Relaxed structures: HfWAlC

In HfWAlC, every Al atom was replaced by Ti or Ru. Each began in the structure of HfWAlC, and the atoms and the lattice relaxed within its symmetry.

HfWAlC (P-6m2), relaxed in r2SCAN:
{"group": "P-6m2", "cell": {"a": 3.119, "c": 13.868}, "sites": [["Al", "1d", "1/3", "2/3", 0.5], ["Al", "1e", "2/3", "1/3", 0], ["C", "2g", 0, 0, 0.2638], ["Hf", "2h", "1/3", "2/3", 0.1694], ["W", "2i", "2/3", "1/3", 0.3472]]}

HfWRuC (P-6m2), held on the lattice of HfWAlC, relaxed in r2SCAN:
{"group": "P-6m2", "cell": {"a": 3.119, "c": 13.87}, "sites": [["C", "2g", 0, 0, 0.2595], ["Hf", "2h", "1/3", "2/3", 0.1571], ["Ru", "1d", "1/3", "2/3", 0.5], ["Ru", "1e", "2/3", "1/3", 0], ["W", "2i", "2/3", "1/3", 0.3448]]}

HfWRuC (P-6m2), held on the lattice of HfWAlC, relaxed in PBEsol:
{"group": "P-6m2", "cell": {"a": 3.106, "c": 13.818}, "sites": [["C", "2g", 0, 0, 0.2593], ["Hf", "2h", "1/3", "2/3", 0.1575], ["Ru", "1d", "1/3", "2/3", 0.5], ["Ru", "1e", "2/3", "1/3", 0], ["W", "2i", "2/3", "1/3", 0.3447]]}
